Crystal record: ZrTiNiSi3 (Amm2)

The starting structure is that of TiSi2 (Cmcm), with 1/2 of the Ti replaced by Zr and 1/4 of the Si replaced by Ni in one ordered arrangement.

The geometry is from PBEsol (VASP, 450 eV cutoff) under symmetry constraints. Values from the machine-learned potential PET-OMat-S follow a separate relaxation.

Computing times, on virtual CPUs of a shared server
Method | k-points | One run
PBEsol (VASP) | 11×11×11 | 2.9 min on 2 CPUs
r2SCAN (VASP) | 11×11×11 | 5.7 min on 4 CPUs
PET-OMat-S | n/a | under 1 s on 1 CPU
One run is the wall time to compute the 6-atom cell from scratch, at fixed geometry with those k-points, plus any analysis of its bands, orbitals and charges, which differs between methods.

The density of states is a broadened average over interpolated bands, and can be 20% or more from the value at the Fermi level itself. The properties listed below are for a state with no moment on Ni.

The crystal is orthorhombic (Amm2). Its primitive cell in extended XYZ format, in Å:
6
Lattice="0 -3.7189 0 3.5946 0 0 0 1.8595 6.6316" pbc="T T T"
Si 0 -1.859 0.51
Si 1.797 -1.859 3.538
Si 0 0 3.52
Ti 0 -1.859 5.399
Ni 1.797 0 5.602
Zr 1.797 0 1.325

Property | Method and value
Formation energy (eV/atom) | PBEsol gives −0.608, PET-OMat-S gives −0.537
Volume per atom (Å³) | PBEsol gives 14.78, PET-OMat-S gives 15.15
Bulk modulus (GPa) | PET-OMat-S gives 128
Density of states at E_F (states/eV per atom) | PBEsol gives 0.74

It has no band gap in PBEsol, and the states at the Fermi level are mainly Ti d and Ni d.

At 0 K, PET-OMat-S finds no imaginary vibration in a supercell of 48 atoms.